Relaxed structures: TiSTe

In TiSTe, every Ti atom was replaced by Si, V, Sn or W. Each began in the structure of TiSTe, and the atoms and the lattice relaxed within its symmetry.

TiSTe (P2/m), relaxed in rVV10 (our DFT code):
{"group": "P2/m", "cell": {"a": 6.272, "b": 3.528, "c": 6.486, "beta": 95.53}, "sites": [["S", "2n", 0.1914, 0.5, 0.2037], ["Te", "2m", 0.303, 0, 0.7056], ["Ti", "1a", 0, 0, 0], ["Ti", "1e", 0.5, 0.5, 0]]}

TiSTe (P2/m), relaxed in LDA (SIESTA):
{"group": "P2/m", "cell": {"a": 6.044, "b": 3.425, "c": 6.215, "beta": 95.1}, "sites": [["S", "2n", 0.19, 0.5, 0.2144], ["Te", "2m", 0.3044, 0, 0.6961], ["Ti", "1a", 0, 0, 0], ["Ti", "1e", 0.5, 0.5, 0]]}

SiSTe (P2/m), relaxed in rVV10 (our DFT code):
{"group": "P2/m", "cell": {"a": 6.204, "b": 3.566, "c": 6.489, "beta": 97.77}, "sites": [["S", "2n", 0.199, 0.5, 0.1914], ["Si", "1a", 0, 0, 0], ["Si", "1e", 0.5, 0.5, 0], ["Te", "2m", 0.2949, 0, 0.727]]}

SiSTe (P2/m), relaxed in LDA (SIESTA):
{"group": "P2/m", "cell": {"a": 6.081, "b": 3.48, "c": 6.295, "beta": 96.3}, "sites": [["S", "2n", 0.1938, 0.5, 0.1954], ["Si", "1a", 0, 0, 0], ["Si", "1e", 0.5, 0.5, 0], ["Te", "2m", 0.3011, 0, 0.7221]]}

VSTe (P2/m), spin-polarized, relaxed in r2SCAN+rVV10 (our DFT code):
{"group": "P2/m", "cell": {"a": 5.992, "b": 3.351, "c": 6.524, "beta": 96.46}, "sites": [["S", "2n", 0.1977, 0.5, 0.204], ["Te", "2m", 0.2993, 0, 0.7144], ["V", "1a", 0, 0, 0], ["V", "1e", 0.5, 0.5, 0]]}

VSTe (P2/m), spin-polarized, relaxed in rVV10 (our DFT code):
{"group": "P2/m", "cell": {"a": 5.947, "b": 3.378, "c": 6.579, "beta": 96.97}, "sites": [["S", "2n", 0.1982, 0.5, 0.2065], ["Te", "2m", 0.2954, 0, 0.7099], ["V", "1a", 0, 0, 0], ["V", "1e", 0.5, 0.5, 0]]}

VSTe (P2/m), spin-polarized, relaxed in LDA (SIESTA) (doubtful):
{"group": "P2/m", "cell": {"a": 5.666, "b": 3.29, "c": 6.349, "beta": 97.48}, "sites": [["S", "2n", 0.1982, 0.5, 0.2145], ["Te", "2m", 0.2901, 0, 0.7017], ["V", "1a", 0, 0, 0], ["V", "1e", 0.5, 0.5, 0]]}

SnSTe (P2/m), relaxed in r2SCAN+rVV10 (our DFT code):
{"group": "P2/m", "cell": {"a": 6.483, "b": 3.895, "c": 6.685, "beta": 94.32}, "sites": [["S", "2n", 0.2139, 0.5, 0.1843], ["Sn", "1a", 0, 0, 0], ["Sn", "1f", 0, 0.5, 0.5], ["Te", "2m", 0.2845, 0, 0.6874]]}

SnSTe (P2/m), relaxed in rVV10 (our DFT code):
{"group": "P2/m", "cell": {"a": 6.267, "b": 3.973, "c": 6.894, "beta": 93.43}, "sites": [["S", "2n", 0.2264, 0.5, 0.18], ["Sn", "1a", 0, 0, 0], ["Sn", "1f", 0, 0.5, 0.5], ["Te", "2m", 0.302, 0, 0.6851]]}

WSTe (P2/m), unstable to distortion according to a learned potential, relaxed in r2SCAN+rVV10 (our DFT code):
{"group": "P2/m", "cell": {"a": 5.713, "b": 3.316, "c": 6.895, "beta": 101.26}, "sites": [["S", "2n", 0.2178, 0.5, 0.2201], ["Te", "2m", 0.2659, 0, 0.7092], ["W", "1a", 0, 0, 0], ["W", "1e", 0.5, 0.5, 0]]}

WSTe (P2/m), unstable to distortion according to a learned potential, relaxed in rVV10 (our DFT code):
{"group": "P2/m", "cell": {"a": 5.79, "b": 3.366, "c": 6.928, "beta": 100.93}, "sites": [["S", "2n", 0.2162, 0.5, 0.2218], ["Te", "2m", 0.2678, 0, 0.7044], ["W", "1a", 0, 0, 0], ["W", "1e", 0.5, 0.5, 0]]}

WSTe (P2/m), unstable to distortion according to a learned potential, relaxed in LDA (SIESTA):
{"group": "P2/m", "cell": {"a": 5.606, "b": 3.274, "c": 6.695, "beta": 101.27}, "sites": [["S", "2n", 0.2186, 0.5, 0.2286], ["Te", "2m", 0.2645, 0, 0.6943], ["W", "1a", 0, 0, 0], ["W", "1e", 0.5, 0.5, 0]]}

WSTe (P2/m), held on the lattice of TiSTe, relaxed in r2SCAN+rVV10 (our DFT code):
{"group": "P2/m", "cell": {"a": 6.221, "b": 3.491, "c": 6.502, "beta": 95.61}, "sites": [["S", "2n", 0.1917, 0.5, 0.2089], ["Te", "2m", 0.3014, 0, 0.7141], ["W", "1a", 0, 0, 0], ["W", "1e", 0.5, 0.5, 0]]}

WSTe (P2/m), held on the lattice of TiSTe, relaxed in rVV10 (our DFT code):
{"group": "P2/m", "cell": {"a": 6.272, "b": 3.528, "c": 6.486, "beta": 95.53}, "sites": [["S", "2n", 0.1914, 0.5, 0.2134], ["Te", "2m", 0.3012, 0, 0.7063], ["W", "1a", 0, 0, 0], ["W", "1e", 0.5, 0.5, 0]]}

WSTe (P2/m), held on the lattice of TiSTe, relaxed in LDA (SIESTA):
{"group": "P2/m", "cell": {"a": 6.044, "b": 3.426, "c": 6.213, "beta": 95.12}, "sites": [["S", "2n", 0.1902, 0.5, 0.2222], ["Te", "2m", 0.3013, 0, 0.6933], ["W", "1a", 0, 0, 0], ["W", "1e", 0.5, 0.5, 0]]}
